Relaxed structures: SbNiF6

Hydrostatic pressure was applied to SbNiF6. The atoms and the lattice relaxed at each pressure.

SbNiF6 (R-3), spin-polarized, unstable to distortion according to a learned potential, relaxed in r2SCAN (VASP):
{"group": "R-3", "cell": {"a": 5.219, "c": 14.028}, "sites": [["F", "18f", 0.0041, 0.3817, 0.2494], ["Ni", "3b", 0, 0, 0.5], ["Sb", "3a", 0, 0, 0]]}

SbNiF6 (R-3), spin-polarized, unstable to distortion according to a learned potential, relaxed in PBEsol (GPAW):
{"group": "R-3", "cell": {"a": 5.475, "c": 13.872}, "sites": [["F", "18f", 0.0044, 0.4271, 0.249], ["Ni", "3b", 0, 0, 0.5], ["Sb", "3a", 0, 0, 0]]}

SbNiF6 (R-3), spin-polarized, unstable to distortion according to a learned potential, relaxed in WC (Quantum ESPRESSO) (doubtful: it relaxed to a cell whose proportions differ from the given one's by over 8%):
{"group": "R-3", "cell": {"a": 5.634, "c": 13.88}, "sites": [["F", "18f", 0.0077, 0.5365, 0.2481], ["Ni", "3b", 0, 0, 0.5], ["Sb", "3a", 0, 0, 0]]}

SbNiF6 (R-3), spin-polarized, unstable to distortion according to a learned potential, relaxed in TM (VASP):
{"group": "R-3", "cell": {"a": 5.009, "c": 14.245}, "sites": [["F", "18f", 0.0056, 0.6531, 0.2493], ["Ni", "3b", 0, 0, 0.5], ["Sb", "3a", 0, 0, 0]]}

SbNiF6 (R-3), at 1.5 GPa, spin-polarized, relaxed in r2SCAN (VASP):
{"group": "R-3", "cell": {"a": 5.025, "c": 14.123}, "sites": [["F", "18f", 0.0052, 0.358, 0.2494], ["Ni", "3b", 0, 0, 0.5], ["Sb", "3a", 0, 0, 0]]}

SbNiF6 (R-3), at 1.5 GPa, spin-polarized, relaxed in PBEsol (GPAW):
{"group": "R-3", "cell": {"a": 5.13, "c": 14.026}, "sites": [["F", "18f", 0.006, 0.3734, 0.2491], ["Ni", "3b", 0, 0, 0.5], ["Sb", "3a", 0, 0, 0]]}

SbNiF6 (R-3), at 3 GPa, spin-polarized, relaxed in r2SCAN (VASP):
{"group": "R-3", "cell": {"a": 4.934, "c": 14.121}, "sites": [["F", "18f", 0.0059, 0.6582, 0.2493], ["Ni", "3b", 0, 0, 0.5], ["Sb", "3a", 0, 0, 0]]}

SbNiF6 (R-3), at 3 GPa, spin-polarized, relaxed in PBEsol (GPAW):
{"group": "R-3", "cell": {"a": 4.978, "c": 14.09}, "sites": [["F", "18f", 0.007, 0.6518, 0.2491], ["Ni", "3b", 0, 0, 0.5], ["Sb", "3a", 0, 0, 0]]}

SbNiF6 (R-3), at 4.5 GPa, spin-polarized, relaxed in r2SCAN (VASP):
{"group": "R-3", "cell": {"a": 4.874, "c": 14.089}, "sites": [["F", "18f", 0.0013, 0.6744, 0.5825], ["Ni", "3b", 0, 0, 0.5], ["Sb", "3a", 0, 0, 0]]}

SbNiF6 (R-3), at 4.5 GPa, spin-polarized, relaxed in PBEsol (GPAW):
{"group": "R-3", "cell": {"a": 4.891, "c": 14.086}, "sites": [["F", "18f", 0.0042, 0.6784, 0.5823], ["Ni", "3b", 0, 0, 0.5], ["Sb", "3a", 0, 0, 0]]}

SbNiF6 (R-3), at 6 GPa, spin-polarized, relaxed in r2SCAN (VASP) (doubtful: two programs disagree under PBEsol):
{"group": "R-3", "cell": {"a": 4.828, "c": 14.044}, "sites": [["F", "18f", 0.0029, 0.6626, 0.0842], ["Ni", "3b", 0, 0, 0.5], ["Sb", "3a", 0, 0, 0]]}

SbNiF6 (R-3), at 6 GPa, spin-polarized, relaxed in PBEsol (GPAW) (doubtful: two programs disagree under PBEsol):
{"group": "R-3", "cell": {"a": 4.836, "c": 14.053}, "sites": [["F", "18f", 0.0022, 0.6747, 0.4177], ["Ni", "3b", 0, 0, 0.5], ["Sb", "3a", 0, 0, 0]]}

SbNiF6 (R-3), at 6 GPa, spin-polarized, relaxed in WC (Quantum ESPRESSO):
{"group": "R-3", "cell": {"a": 4.861, "c": 14.094}, "sites": [["F", "18f", 0.0029, 0.3238, 0.4186], ["Ni", "3b", 0, 0, 0.5], ["Sb", "3a", 0, 0, 0]]}

SbNiF6 (R-3), at 6 GPa, spin-polarized, relaxed in TM (VASP):
{"group": "R-3", "cell": {"a": 4.791, "c": 14.061}, "sites": [["F", "18f", 0.0045, 0.3457, 0.9157], ["Ni", "3b", 0, 0, 0.5], ["Sb", "3a", 0, 0, 0]]}
